Crystal record: V2MoAl (Ama2)

This crystal was modelled from W2MoAl (Ama2) by replacing W by V.

How was it computed?
We optimised the atoms and lattice with plane-wave r2SCAN, keeping the symmetry. For comparison we relaxed it with the hybrid HSE06, PBEsol and the hybrid HSE12+SOC.

Computing times, on virtual CPUs of a shared AMD EPYC server
Method | k-points | One run
r2SCAN | 8×8×8 | 90 s on 1 CPU
PBEsol | 8×8×8 | 67 s on 1 CPU
r2SCAN+SOC | 8×8×8 | 2 min on 2 CPUs
HSE06 | 7×7×7 | 60 s on 6 CPUs
HSE12+SOC | 7×7×7 | 5.6 min on 16 CPUs
One run is the wall time to compute the 8-atom cell from scratch, at fixed geometry with those k-points, plus any analysis of its bands, orbitals and charges, which differs between methods.

HSE06 tends to make a metal's bands too wide and its moments too large, so a GGA is often nearer to measurement. HSE12+SOC tends to make a metal's bands too wide and its moments too large, so a GGA is often nearer to measurement. HSE12 is a refit of the screened hybrid HSE06, with more exact exchange. The density of states is a broadened average over interpolated bands, and can be 20% or more from the value at the Fermi level itself.

Where are the atoms?
{"space_group": "Ama2 (No. 40)", "abc_angstrom": [4.87, 6.718, 6.922], "angles": [90, 90, 90], "sites": [["Al", "4b", 0.25, 0.244, 0.751], ["Mo", "4b", 0.25, 0.1314, 0.3748], ["V", "4a", 0, 0, 0.0059], ["V", "4b", 0.25, 0.3631, 0.1208]]}

What does the calculation predict?
Property | Method and value
Formation energy (eV/atom) | r2SCAN gives −0.230, HSE06 gives −0.233, PBEsol gives −0.198
Volume per atom (Å³) | r2SCAN gives 14.15, HSE06 gives 13.96, PBEsol gives 13.91, HSE12+SOC gives 13.90
Bulk modulus (GPa) | PBEsol gives 193
Density of states at E_F (states/eV per atom) | r2SCAN gives 1.16, HSE06 gives 0.57, PBEsol gives 1.29, HSE12+SOC gives 0.45
Shear modulus (GPa) | PBEsol gives 57
Debye temperature from elasticity (K) | PBEsol gives 405
Highest phonon at Γ (cm⁻¹) | PBEsol gives 364

It has no band gap in r2SCAN, and the states at the Fermi level are mainly V d. It has none in HSE06 or HSE12+SOC either. The machine-learned potential PET-MAD-S 1.6 disagrees on the shear modulus, giving 76 GPa.

What is known of its stability?
At 0 K, r2SCAN finds no imaginary vibration in a supercell of 64 atoms.